Relaxed structures: Rb3RhH6

In Rb3RhH6 at 3 GPa, every Rh atom was replaced by Co, Ru or Ir. Each began in the structure of Rb3RhH6, and the atoms and the lattice relaxed at 3 GPa within its symmetry.

Rb3RhH6 (Fm-3m), at 3 GPa, relaxed in r2SCAN (VASP):
{"group": "Fm-3m", "cell": {"a": 8.423}, "sites": [["H", "24e", 0, 0, 0.3041], ["Rb", "4a", 0, 0, 0], ["Rb", "8c", 0.25, 0.25, 0.25], ["Rh", "4b", 0, 0, 0.5]]}

Rb3CoH6 (Fm-3m), at 3 GPa, relaxed in r2SCAN (VASP):
{"group": "Fm-3m", "cell": {"a": 8.239}, "sites": [["Co", "4b", 0, 0, 0.5], ["H", "24e", 0, 0, 0.3131], ["Rb", "4a", 0, 0, 0], ["Rb", "8c", 0.25, 0.25, 0.25]]}

Rb3CoH6 (Fm-3m), at 3 GPa, relaxed in PBEsol (GPAW):
{"group": "Fm-3m", "cell": {"a": 8.161}, "sites": [["Co", "4b", 0, 0, 0.5], ["H", "24e", 0, 0, 0.3115], ["Rb", "4a", 0, 0, 0], ["Rb", "8c", 0.25, 0.25, 0.25]]}

Rb3RuH6 (Fm-3m), at 3 GPa, spin-polarized, relaxed in r2SCAN (VASP):
{"group": "Fm-3m", "cell": {"a": 8.503}, "sites": [["H", "24e", 0, 0, 0.3001], ["Rb", "4a", 0, 0, 0], ["Rb", "8c", 0.25, 0.25, 0.25], ["Ru", "4b", 0, 0, 0.5]]}

Rb3RuH6 (Fm-3m), at 3 GPa, spin-polarized, relaxed in PBEsol (GPAW):
{"group": "Fm-3m", "cell": {"a": 8.421}, "sites": [["H", "24e", 0, 0, 0.2986], ["Rb", "4a", 0, 0, 0], ["Rb", "8c", 0.25, 0.25, 0.25], ["Ru", "4b", 0, 0, 0.5]]}

Rb3IrH6 (Fm-3m), at 3 GPa, relaxed in r2SCAN (VASP):
{"group": "Fm-3m", "cell": {"a": 8.427}, "sites": [["H", "24e", 0, 0, 0.3023], ["Ir", "4b", 0, 0, 0.5], ["Rb", "4a", 0, 0, 0], ["Rb", "8c", 0.25, 0.25, 0.25]]}

Rb3IrH6 (Fm-3m), at 3 GPa, relaxed in PBEsol (GPAW):
{"group": "Fm-3m", "cell": {"a": 8.348}, "sites": [["H", "24e", 0, 0, 0.301], ["Ir", "4b", 0, 0, 0.5], ["Rb", "4a", 0, 0, 0], ["Rb", "8c", 0.25, 0.25, 0.25]]}
